Relaxed structures: Hf2ZrS4Se2

One point defect at a time was put into Hf2ZrS4Se2: Se-on-Hf antisite; Zr interstitial; Hf interstitial. The perfect cell has 27 atoms. Its lattice was held, and the atoms relaxed.

Hf2ZrS4Se2 (C2/m), relaxed in r2SCAN+D3(BJ) (VASP):
{"group": "C2/m", "cell": {"a": 13.547, "b": 3.68, "c": 8.745, "beta": 105.27}, "sites": [["Hf", "4i", 0.1651, 0, 0.3295], ["S", "4i", 0.0335, 0.5, 0.3023], ["S", "4i", 0.1358, 0, 0.0315], ["Se", "4i", 0.1888, 0, 0.6418], ["Zr", "2b", 0, 0.5, 0]]}

Hf2ZrS4Se2 (C2/m), relaxed in PBE+D3(BJ) (VASP):
{"group": "C2/m", "cell": {"a": 13.322, "b": 3.652, "c": 8.626, "beta": 104.69}, "sites": [["Hf", "4i", 0.165, 0, 0.3294], ["S", "4i", 0.0306, 0.5, 0.3049], ["S", "4i", 0.1382, 0, 0.0282], ["Se", "4i", 0.1854, 0, 0.6452], ["Zr", "2b", 0, 0.5, 0]]}

A neutral Se-on-Hf antisite in Hf2ZrS4Se2 (C2/m), 27-atom cell, relaxed in r2SCAN+D3(BJ) (VASP):
27
Lattice="-6.7733 -5.5199 -0.0559 6.7733 -5.5199 0.0559 -2.3731 0 8.417" pbc="T T T"
Zr -0.026 -5.52 0.03
S -5.011 -5.52 0.229
S 1.769 -7.348 0.279
S 1.769 -3.691 0.279
S -0.265 -9.2 2.565
S -0.258 -5.52 2.562
S -0.265 -1.84 2.565
Hf 1.438 -7.4 2.726
Hf -5.315 -5.52 2.746
Hf 1.438 -3.64 2.726
Se -3.404 -7.361 2.982
Se -3.404 -3.679 2.982
Se 3.339 -5.52 3.138
Se 1.053 -7.349 5.431
Se -5.705 -5.52 5.376
Se 1.053 -3.691 5.431
Hf -3.74 -7.343 5.629
Se 2.72 -5.52 5.59
Hf -3.74 -3.697 5.629
S -2.092 -9.162 5.889
S -2.05 -5.52 5.89
S -2.092 -1.878 5.889
S -4.14 -7.352 8.129
S -4.14 -3.688 8.129
S 2.625 -5.52 8.262
Zr -2.39 -9.227 8.378
Zr -2.39 -1.813 8.378

A neutral Se-on-Hf antisite in Hf2ZrS4Se2 (C2/m), 27-atom cell, relaxed in PBE+D3(BJ) (VASP):
27
Lattice="-6.6602 -5.4775 -0.0862 6.6602 -5.4775 0.0862 -2.2949 0 8.3148" pbc="T T T"
Zr -0.029 -5.477 0.027
S -4.882 -5.477 0.172
S 1.78 -7.291 0.252
S 1.78 -3.664 0.252
S -0.288 -9.131 2.551
S -0.283 -5.477 2.557
S -0.288 -1.824 2.551
Hf 1.439 -7.332 2.71
Hf -5.21 -5.477 2.683
Hf 1.439 -3.623 2.71
Se -3.274 -7.303 2.905
Se -3.274 -3.652 2.905
Se 3.347 -5.477 3.092
Se -5.64 -5.477 5.315
Se 1 -7.318 5.402
Se 1 -3.636 5.402
Hf -3.657 -7.284 5.544
Hf -3.657 -3.671 5.544
Se 2.693 -5.477 5.593
S -2.006 -9.117 5.792
S -1.945 -5.477 5.796
S -2.006 -1.837 5.792
S -4.073 -7.298 8.047
S -4.073 -3.657 8.047
S 2.576 -5.477 8.194
Zr -2.299 -9.143 8.286
Zr -2.299 -1.812 8.286

A neutral Zr interstitial in Hf2ZrS4Se2 (C2/m), 27-atom cell, relaxed in r2SCAN+D3(BJ) (VASP):
28
Lattice="-6.7733 -5.5199 -0.0559 6.7733 -5.5199 0.0559 -2.3731 0 8.417" pbc="T T T"
Zr 0.034 -9.215 0.001
Zr 0.034 -5.505 0.001
S -4.933 -5.489 0.228
S 1.833 -7.36 0.255
S 1.841 -3.71 0.284
Zr -2.615 -1.84 1.288
S -0.309 -9.216 2.549
S -0.309 -5.504 2.549
S -0.337 -1.84 2.554
Hf -5.355 -5.531 2.706
Hf 1.359 -7.36 2.824
Hf 1.418 -3.669 2.762
Se -3.458 -7.36 2.989
Se -3.406 -3.729 3.02
Se 3.368 -5.471 3.076
Se -5.727 -5.502 5.351
Se 1.046 -3.698 5.407
Se 1.018 -7.36 5.455
Hf -3.837 -7.36 5.649
Hf 2.951 -5.536 5.714
Hf -3.822 -3.664 5.658
S -2.087 -1.84 5.806
S -2.12 -9.214 5.872
S -2.12 -5.505 5.872
S -4.098 -7.36 8.147
S 2.602 -5.487 8.221
S -4.172 -3.712 8.165
Zr -2.265 -1.84 8.36

A neutral Zr interstitial in Hf2ZrS4Se2 (C2/m), 27-atom cell, relaxed in PBE+D3(BJ) (VASP):
28
Lattice="-6.6602 -5.4775 -0.0862 6.6602 -5.4775 0.0862 -2.2949 0 8.3148" pbc="T T T"
S 1.816 -7.303 0.227
S -4.802 -5.44 0.174
S 1.858 -3.689 0.26
Zr 4.082 -7.303 1.346
S -0.342 -9.15 2.54
S -0.342 -5.457 2.54
S -0.346 -1.826 2.545
Hf -5.254 -5.49 2.655
Hf 1.406 -3.639 2.741
Hf 1.338 -7.303 2.812
Se -3.329 -7.303 2.912
Se 3.372 -5.406 3.05
Se -3.288 -3.723 2.963
Se -5.662 -5.463 5.297
Se 0.969 -7.303 5.437
Se 0.998 -3.666 5.383
Hf -3.745 -7.303 5.567
Hf -3.734 -3.638 5.579
Hf 2.926 -5.491 5.665
S -1.979 -1.826 5.705
S -2.01 -9.141 5.776
S -2.01 -5.465 5.776
S -4.04 -7.303 8.066
S -4.088 -3.699 8.072
S 2.572 -5.43 8.159
Zr -2.162 -1.826 8.248
Zr -2.266 -9.139 8.314
Zr -2.266 -5.467 8.314

A neutral Hf interstitial in Hf2ZrS4Se2 (C2/m), 27-atom cell, relaxed in r2SCAN+D3(BJ) (VASP):
28
Lattice="-6.7733 -5.5199 -0.0559 6.7733 -5.5199 0.0559 -2.3731 0 8.417" pbc="T T T"
Zr 0.035 -9.219 0.006
Zr 0.035 -5.501 0.006
S -4.927 -5.49 0.226
S 1.857 -7.36 0.264
S 1.846 -3.71 0.282
Hf -2.617 -1.84 1.289
S -0.358 -1.84 2.542
S -0.313 -9.217 2.551
S -0.313 -5.503 2.551
Hf -5.358 -5.53 2.701
Hf 1.356 -7.36 2.823
Hf 1.415 -3.67 2.757
Se -3.464 -7.36 2.988
Se -3.401 -3.716 3.007
Se 3.373 -5.484 3.063
Se -5.723 -5.498 5.347
Se 1.051 -3.702 5.403
Se 1.016 -7.36 5.456
Hf -3.835 -7.36 5.652
Hf 2.952 -5.542 5.715
Hf -3.821 -3.658 5.659
S -2.082 -1.84 5.803
S -2.122 -9.218 5.875
S -2.122 -5.501 5.875
S -4.093 -7.36 8.15
S 2.593 -5.509 8.234
S -4.181 -3.691 8.179
Zr -2.264 -1.84 8.358

A neutral Hf interstitial in Hf2ZrS4Se2 (C2/m), 27-atom cell, relaxed in PBE+D3(BJ) (VASP):
28
Lattice="-6.6602 -5.4775 -0.0862 6.6602 -5.4775 0.0862 -2.2949 0 8.3148" pbc="T T T"
Zr 0.029 -9.142 0.004
Zr 0.029 -5.465 0.004
S 1.833 -7.303 0.236
S -4.798 -5.44 0.17
S 1.863 -3.689 0.256
Hf 4.081 -7.303 1.348
S -0.347 -9.15 2.543
S -0.347 -5.457 2.543
S -0.362 -1.826 2.535
Hf -5.257 -5.49 2.649
Hf 1.403 -3.639 2.735
Hf 1.332 -7.303 2.814
Se -3.333 -7.303 2.912
Se 3.374 -5.416 3.039
Se -3.286 -3.713 2.953
Se -5.658 -5.46 5.294
Se 0.968 -7.303 5.439
Se 1.002 -3.669 5.38
Hf -3.744 -7.303 5.57
Hf -3.732 -3.634 5.579
Hf 2.929 -5.495 5.665
S -1.972 -1.826 5.703
S -2.012 -9.143 5.779
S -2.012 -5.463 5.779
S -4.038 -7.303 8.07
S -4.094 -3.679 8.08
S 2.566 -5.45 8.166
Zr -2.157 -1.826 8.247
